Relaxed structures: Hf2Zr2VN5

Films of Hf2Zr2VN5 were cut with (100) or (110) faces. Each has the bulk's composition, and bare surfaces. Indices refer to the conventional cell of the ordered crystal (C2/m). The in-plane lattice was held at the bulk's, and all atoms relaxed.

Hf2Zr2VN5 (C2/m), spin-polarized, relaxed in PBEsol:
{"group": "C2/m", "cell": {"a": 10.433, "b": 3.156, "c": 7.711, "beta": 119.27}, "sites": [["Hf", "4i", 0.0958, 0.5, 0.3898], ["N", "2c", 0, 0, 0.5], ["N", "4i", 0.0932, 0.5, 0.9007], ["N", "4i", 0.1975, 0, 0.2996], ["V", "2a", 0, 0, 0], ["Zr", "4i", 0.2073, 0, 0.8079]]}

The (100) surface of Hf2Zr2VN5 (C2/m), 13.7 Å film, spin-polarized, relaxed in r2SCAN:
30
Lattice="7.784 0 0 0 3.1957 0 0 0 25.8751" pbc="T T F"
Zr 0.146 1.598 6.668
N 3.77 1.598 6.786
Hf 4.855 0 7.296
N 1.25 0 7.54
N 6.524 1.598 8.298
V 2.531 1.598 8.401
N 3.847 0 9.203
Hf 7.759 0 9.296
N 1.217 1.598 10.212
Zr 5.172 1.598 10.174
Zr 2.578 0 11.023
N 6.449 0 11.151
N 3.875 1.598 12.033
Hf 7.689 1.598 12.061
N 1.258 0 12.938
V 5.15 0 12.938
Hf 2.611 1.598 13.814
N 6.425 1.598 13.842
N 3.851 0 14.724
Zr 7.722 0 14.852
N 1.299 1.598 15.664
Zr 5.128 1.598 15.701
Hf 2.541 0 16.579
N 6.452 0 16.672
V 7.768 1.598 17.474
N 3.776 1.598 17.577
N 1.266 0 18.335
Hf 5.444 0 18.579
N 6.53 1.598 19.089
Zr 2.37 1.598 19.207

The (100) surface of Hf2Zr2VN5 (C2/m), 13.7 Å film, spin-polarized, relaxed in PBEsol:
30
Lattice="7.7109 0 0 0 3.1555 0 0 0 25.8751" pbc="T T F"
Zr 0.168 1.578 6.749
N 3.694 1.578 6.862
Hf 4.832 0 7.396
N 1.344 0 7.544
N 6.427 1.578 8.33
V 2.437 1.578 8.366
N 3.796 0 9.23
Hf 7.704 0 9.317
N 1.252 1.578 10.214
Zr 5.133 1.578 10.211
Zr 2.575 0 11.07
N 6.383 0 11.166
N 3.877 1.578 12.072
Hf 7.624 1.578 12.05
N 1.246 0 12.938
V 5.101 0 12.938
Hf 2.579 1.578 13.825
N 6.326 1.578 13.803
N 3.82 0 14.71
Zr 7.628 0 14.805
N 1.24 1.578 15.661
Zr 5.07 1.578 15.664
Hf 2.499 0 16.558
N 6.407 0 16.645
V 0.055 1.578 17.51
N 3.776 1.578 17.545
N 1.148 0 18.331
Hf 5.371 0 18.479
N 6.509 1.578 19.014
Zr 2.324 1.578 19.126

The (110) surface of Hf2Zr2VN5 (C2/m), 11.9 Å film, spin-polarized, relaxed in PBEsol:
40
Lattice="5.45 0.0001 0 -1.8412 6.8142 0 0 0 24.3702" pbc="T T F"
Hf 2.729 4.221 6.67
N 0.6 0.815 6.82
N 3.577 2.435 7.19
Zr -0.064 5.927 7.184
N 0.948 3.938 7.714
V 4.55 0.832 7.781
N 3.566 5.287 8.238
Zr 1.76 1.931 8.296
N 0.928 6.813 8.832
Hf -0.855 3.384 8.888
N -0.118 1.44 9.53
Hf 1.814 4.947 9.505
N 2.729 2.913 10.106
Zr -0.993 6.336 10.057
V 3.552 0.894 10.59
N -0.018 4.393 10.718
Zr 0.897 2.378 11.31
N 2.681 5.847 11.315
N 1.89 0.503 11.889
Hf 3.603 3.807 11.91
N 4.442 1.916 12.481
Hf 0.889 5.427 12.46
Zr 5.436 0.041 13.06
N 1.81 3.387 13.056
N -0.941 4.841 13.652
V 2.78 1.525 13.78
Zr 0.034 2.897 14.314
N 1.762 6.32 14.264
N 1 0.979 14.84
Hf 2.678 4.286 14.865
N 3.564 2.42 15.538
Hf -0.104 5.85 15.482
Zr 4.573 0.488 16.075
N 0.925 3.947 16.132
V 1.782 1.587 16.589
N 3.543 5.295 16.656
Zr 4.555 3.306 17.186
N 0.914 6.799 17.18
N 0.283 1.604 17.55
Hf 1.763 5.012 17.7
